Tetragonal La4AuGa from first principles

This crystal was derived from Sr4AuGa (P4/mmm) by replacing Sr by La.

How was it computed?
Structure relaxed by r2SCAN in our DFT code. Relaxed separately: PBEsol (our DFT code).

Computing times, on virtual CPUs of a shared AMD EPYC server
Method | k-points | One run
r2SCAN (our DFT code) | 10×10×3 | 55 s on 1 CPU
PBEsol (our DFT code) | 10×10×3 | 38 s on 1 CPU
r2SCAN+SOC (our DFT code) | 10×10×3 | 1.8 min on 8 CPUs
One run is the wall time to compute the 6-atom cell from scratch, at fixed geometry with those k-points, plus any analysis of its bands, orbitals and charges, which differs between methods.

The cell's proportions changed by 28% as it relaxed. The plasma energy is the unscreened one, from the bands' slopes on the Fermi surface, which was sampled on a fine grid of its own, and not on the k-mesh. It is not the plasmon's energy, which is shifted by transitions between bands. Among metals that have been measured, Drude fits to optical data mostly come within 10% of such values for simple and noble metals. They are up to about 40% lower for transition metals and their compounds, and lower still for strongly correlated ones. The mean over directions is a root mean square. Spin-orbit coupling can matter with Au: in tests on metals with 5d elements, it lowered the plasma energy by 5% typically and 17% at most. The product ρλ of resistivity and mean free path follows from the Fermi surface alone, which was sampled on a fine grid of its own, and not on the k-mesh. It assumes one mean free path λ for all electrons, and gives neither ρ nor λ by itself. The smaller it is, the less resistivity a thin film's or wire's surfaces add. As a guide to real films it is rough: among metals that have been measured, fits to resistivity against thickness match it for some, and are larger for most, at times tenfold. The mean over directions is a harmonic one, and can be far from the value in any one direction: here the values in the basal plane and along c differ by a factor of up to 1.7. Spin-orbit coupling can matter with Au: in tests on W and Pt, it raised ρλ by 10 to 25%.

Where are the atoms?
{"space_group": "P4/mmm (No. 123)", "abc_angstrom": [3.899, 3.899, 11.678], "angles": [90, 90, 90], "sites": [["Ga", "1d", 0.5, 0.5, 0.5], ["La", "2g", 0, 0, 0.3573], ["La", "2h", 0.5, 0.5, 0.1476], ["Au", "1a", 0, 0, 0]]}

What is known of its stability?
At 0 K, PBEsol finds an imaginary vibration in a supercell of 192 atoms, which may only come from too few k-points.

What does the calculation predict?
Formation energy (eV/atom): r2SCAN gives −0.464, PBEsol gives −0.422
Volume per atom (Å³): r2SCAN gives 29.59, PBEsol gives 27.47
Drude plasma energy (mean over directions), in eV: r2SCAN gives 3.57, PBEsol gives 3.80
Resistivity times mean free path, ρλ (mean over directions), in 10⁻¹⁶ Ω m²: r2SCAN gives 14.5, PBEsol gives 13.3

It has no band gap in r2SCAN, and the states at the Fermi level are mainly La d. PBEsol in the program GPAW has no result, as it didn't converge within the allowed steps. The hybrid HSE06 in our DFT code has no result, as it relaxes the crystal to another structure.